Relaxed structures: Ti4NbGa3

Films of Ti4NbGa3 with (100) faces were cut to different thicknesses. Each has the bulk's composition, and bare surfaces. Indices refer to the conventional cell of the ordered crystal (I4/mmm). On the cubic axes of the simpler crystal in which Ga and Nb aren't told apart, (100) is of the type {110}. The in-plane lattice was held at the bulk's, and all atoms relaxed.

The (100) surface of Ti4NbGa3 (I4/mmm), 4.4 Å film, relaxed in r2SCAN:
16
Lattice="13.1435 0 0 0 4.4066 0 0 0 15.1781" pbc="T T F"
Ga 3.746 2.203 6.121
Ga 9.398 2.203 6.121
Ti 1.729 0 6.212
Ti 11.415 0 6.212
Ga 0 2.203 6.244
Nb 6.572 2.203 7.003
Ti 4.614 0 7.167
Ti 8.529 0 7.167
Ti 1.958 2.203 8.011
Ti 11.186 2.203 8.011
Nb 0 0 8.175
Ga 6.572 0 8.934
Ti 4.843 2.203 8.967
Ti 8.301 2.203 8.967
Ga 2.826 0 9.057
Ga 10.318 0 9.057

The (100) surface of Ti4NbGa3 (I4/mmm), 4.4 Å film, relaxed in PBEsol:
16
Lattice="13.1341 0 0 0 4.3561 0 0 0 15.1781" pbc="T T F"
Ga 3.751 2.178 6.125
Ga 9.383 2.178 6.125
Ti 1.741 0 6.223
Ti 11.394 0 6.223
Ga 0 2.178 6.249
Nb 6.567 2.178 7.033
Ti 4.608 0 7.196
Ti 8.527 0 7.196
Ti 1.959 2.178 7.982
Ti 11.175 2.178 7.982
Nb 0 0 8.145
Ga 6.567 0 8.929
Ti 4.826 2.178 8.955
Ti 8.308 2.178 8.955
Ga 2.816 0 9.053
Ga 10.318 0 9.053

The (100) surface of Ti4NbGa3 (I4/mmm), 6.5 Å film, relaxed in r2SCAN:
24
Lattice="13.1435 0 0 0 4.4066 0 0 0 17.3561" pbc="T T F"
Ga 3.315 2.203 6.182
Ga 9.828 2.203 6.182
Ti 1.64 0 6.375
Ti 11.503 0 6.375
Ga 0 2.203 6.515
Ti 4.779 0 6.658
Ti 8.365 0 6.658
Nb 6.572 2.203 6.825
Nb 0 0 8.678
Ga 3.016 0 8.678
Ga 6.572 0 8.678
Ga 10.128 0 8.678
Ti 1.617 2.203 8.678
Ti 4.665 2.203 8.678
Ti 8.478 2.203 8.678
Ti 11.526 2.203 8.678
Nb 6.572 2.203 10.531
Ti 4.779 0 10.698
Ti 8.365 0 10.698
Ga 0 2.203 10.841
Ti 1.64 0 10.981
Ti 11.503 0 10.981
Ga 3.315 2.203 11.174
Ga 9.828 2.203 11.174

The (100) surface of Ti4NbGa3 (I4/mmm), 6.5 Å film, relaxed in PBEsol:
24
Lattice="13.1341 0 0 0 4.3561 0 0 0 17.3561" pbc="T T F"
Ga 3.29 2.178 6.267
Ga 9.844 2.178 6.267
Ti 1.604 0 6.41
Ti 11.53 0 6.41
Ga 0 2.178 6.513
Ti 4.829 0 6.662
Ti 8.305 0 6.662
Nb 6.567 2.178 6.835
Nb 0 0 8.678
Ga 3.039 0 8.678
Ga 6.567 0 8.678
Ga 10.095 0 8.678
Ti 1.595 2.178 8.678
Ti 4.678 2.178 8.678
Ti 8.456 2.178 8.678
Ti 11.539 2.178 8.678
Nb 6.567 2.178 10.521
Ti 4.829 0 10.694
Ti 8.305 0 10.694
Ga 0 2.178 10.843
Ti 1.604 0 10.947
Ti 11.53 0 10.947
Ga 3.29 2.178 11.089
Ga 9.844 2.178 11.089

The (100) surface of Ti4NbGa3 (I4/mmm), 8.7 Å film, relaxed in r2SCAN:
32
Lattice="13.1435 0 0 0 4.4066 0 0 0 19.5342" pbc="T T F"
Ga 3.332 2.203 6.231
Ga 9.812 2.203 6.231
Ti 1.624 0 6.412
Ti 11.52 0 6.412
Ga 0 2.203 6.539
Nb 6.572 2.203 6.538
Ti 4.796 0 6.595
Ti 8.347 0 6.595
Nb 0 0 8.595
Ti 4.916 2.203 8.591
Ti 8.228 2.203 8.591
Ga 3.147 0 8.675
Ga 6.572 0 8.67
Ga 9.996 0 8.675
Ti 1.654 2.203 8.699
Ti 11.489 2.203 8.699
Ti 4.917 0 10.835
Ti 8.226 0 10.835
Ti 1.656 0 10.944
Ti 11.488 0 10.944
Ga 0 2.203 10.864
Ga 3.425 2.203 10.859
Nb 6.572 2.203 10.939
Ga 9.719 2.203 10.859
Ti 1.775 2.203 12.94
Ti 11.368 2.203 12.94
Nb 0 0 12.997
Ga 6.572 0 12.995
Ti 4.948 2.203 13.122
Ti 8.196 2.203 13.122
Ga 3.24 0 13.304
Ga 9.904 0 13.304

The (100) surface of Ti4NbGa3 (I4/mmm), 8.7 Å film, relaxed in PBEsol:
32
Lattice="13.1341 0 0 0 4.3561 0 0 0 19.5342" pbc="T T F"
Ga 3.32 2.178 6.328
Ga 9.814 2.178 6.328
Ti 1.592 0 6.442
Ti 11.542 0 6.442
Ti 4.869 0 6.607
Ti 8.265 0 6.607
Ga 0 2.178 6.57
Nb 6.567 2.178 6.598
Nb 0 0 8.602
Ti 4.907 2.178 8.622
Ti 8.228 2.178 8.622
Ga 3.162 0 8.654
Ga 6.567 0 8.694
Ga 9.972 0 8.654
Ti 1.649 2.178 8.72
Ti 11.485 2.178 8.72
Ti 4.918 0 10.814
Ti 8.216 0 10.814
Ga 0 2.178 10.84
Ti 1.661 0 10.912
Ti 11.474 0 10.912
Ga 3.405 2.178 10.88
Nb 6.567 2.178 10.932
Ga 9.729 2.178 10.88
Nb 0 0 12.936
Ti 1.698 2.178 12.927
Ti 11.436 2.178 12.927
Ga 6.567 0 12.964
Ti 4.975 2.178 13.093
Ti 8.159 2.178 13.093
Ga 3.247 0 13.206
Ga 9.887 0 13.206

The (100) surface of Ti4NbGa3 (I4/mmm), 10.9 Å film, relaxed in r2SCAN:
40
Lattice="13.1435 0 0 0 4.4066 0 0 0 21.7122" pbc="T T F"
Ga 3.356 2.203 6.225
Ga 9.787 2.203 6.225
Ti 1.639 0 6.406
Ti 11.505 0 6.406
Ga 0 2.203 6.505
Nb 6.572 2.203 6.528
Ti 4.818 0 6.573
Ti 8.325 0 6.573
Nb 0 0 8.581
Ti 4.935 2.203 8.613
Ti 8.208 2.203 8.613
Ga 3.169 0 8.66
Ga 6.572 0 8.68
Ga 9.974 0 8.66
Ti 1.661 2.203 8.675
Ti 11.483 2.203 8.675
Ti 1.622 0 10.856
Ti 4.928 0 10.856
Ti 8.216 0 10.856
Ti 11.522 0 10.856
Ga 0 2.203 10.856
Ga 3.388 2.203 10.856
Nb 6.572 2.203 10.856
Ga 9.755 2.203 10.856
Ga 6.572 0 13.033
Ti 1.661 2.203 13.037
Ti 11.483 2.203 13.037
Nb 0 0 13.132
Ga 3.169 0 13.052
Ga 9.974 0 13.052
Ti 4.935 2.203 13.1
Ti 8.208 2.203 13.1
Ti 4.818 0 15.139
Ti 8.325 0 15.139
Ga 0 2.203 15.208
Nb 6.572 2.203 15.184
Ti 1.639 0 15.306
Ti 11.505 0 15.306
Ga 3.356 2.203 15.487
Ga 9.787 2.203 15.487

The (100) surface of Ti4NbGa3 (I4/mmm), 10.9 Å film, relaxed in PBEsol:
40
Lattice="13.1341 0 0 0 4.3561 0 0 0 21.7122" pbc="T T F"
Ga 3.343 2.178 6.333
Ga 9.791 2.178 6.333
Ti 1.615 0 6.453
Ti 11.519 0 6.453
Ga 0 2.178 6.549
Ti 4.893 0 6.591
Ti 8.241 0 6.591
Nb 6.567 2.178 6.597
Nb 0 0 8.603
Ti 4.929 2.178 8.645
Ti 8.205 2.178 8.645
Ga 3.183 0 8.655
Ga 6.567 0 8.723
Ga 9.951 0 8.655
Ti 1.648 2.178 8.711
Ti 11.486 2.178 8.711
Ti 1.631 0 10.856
Ti 4.914 0 10.856
Ti 8.22 0 10.856
Ti 11.503 0 10.856
Ga 0 2.178 10.856
Ga 3.375 2.178 10.856
Nb 6.567 2.178 10.856
Ga 9.759 2.178 10.856
Ga 6.567 0 12.989
Ti 1.648 2.178 13.001
Ti 11.486 2.178 13.001
Nb 0 0 13.109
Ga 3.183 0 13.057
Ga 9.951 0 13.057
Ti 4.929 2.178 13.067
Ti 8.205 2.178 13.067
Ti 4.893 0 15.121
Ti 8.241 0 15.121
Nb 6.567 2.178 15.115
Ga 0 2.178 15.163
Ti 1.615 0 15.259
Ti 11.519 0 15.259
Ga 3.343 2.178 15.379
Ga 9.791 2.178 15.379
